Computed properties of SrPdCuZn (R3m)

The starting structure is a calculated one from the Alexandria database (agm005212139).

The geometry is from r2SCAN (500 eV cutoff) under symmetry constraints. Values from the hybrid HSE06 follow a separate relaxation.

Computing times, on virtual CPUs of a shared AMD EPYC server
Method | k-points | One run
r2SCAN | 11×11×11 | 1.9 min on 1 CPU
r2SCAN+D3(BJ)-ATM | 11×11×11 | 1.8 min on 1 CPU
HSE06 | 9×9×9 | 54 s on 6 CPUs
HSEsol | 9×9×9 | 59 s on 6 CPUs
One run is the wall time to compute the 4-atom cell from scratch, at fixed geometry with those k-points, plus any analysis of its bands, orbitals and charges, which differs between methods.

The plasma energy is the unscreened one, from the bands' slopes on the Fermi surface, which was sampled on a fine grid of its own, and not on the k-mesh. It is not the plasmon's energy, which is shifted by transitions between bands. Among metals that have been measured, Drude fits to optical data mostly come within 10% of such values for simple and noble metals. They are up to about 40% lower for transition metals and their compounds, and lower still for strongly correlated ones. The mean over directions is a root mean square, and can be far from the value in any one direction: here the values in the basal plane and along c differ by a factor of up to 2.1. The resistivity is only the part that phonons cause in a perfect, ordered crystal, by the Boltzmann equation with harmonic phonons and no thermal expansion. In tests, half of 74 compounds measured 1.1 to 2 times r2SCAN's value, or 1.2 to 2.1 times PBEsol's, in part from their defects. A quarter measured more, carbides often several times as much, and a few about a third less than was computed. The mean over directions is the inverse of the mean conductivity, and is near a polycrystal's value. HSE06 tends to make a metal's bands too wide and its moments too large, so a GGA is often nearer to measurement.

The crystal is trigonal (R3m). Its primitive cell in fractional coordinates:
a, b, c = 4.328, 4.328, 5.843 Å; α, β, γ = 111.74°, 111.74°, 60°
Cu 0.1902 0.1902 0.5706
Zn 0.4986 0.4986 0.4957
Sr 0.9998 0.9998 0.9994
Pd 0.8059 0.8059 0.4178

Formation energy (eV/atom): r2SCAN gives −0.411, HSE06 gives −0.455
Volume per atom (Å³): r2SCAN gives 21.42, HSE06 gives 22.05
Resistivity from phonons at 300 K (mean over directions), in μΩ cm: r2SCAN gives 12.3
Drude plasma energy (mean over directions), in eV: r2SCAN gives 5.44

It has no band gap in r2SCAN. It has none in HSE06 or HSEsol either.

At 0 K, r2SCAN finds no imaginary vibration in a supercell of 256 atoms.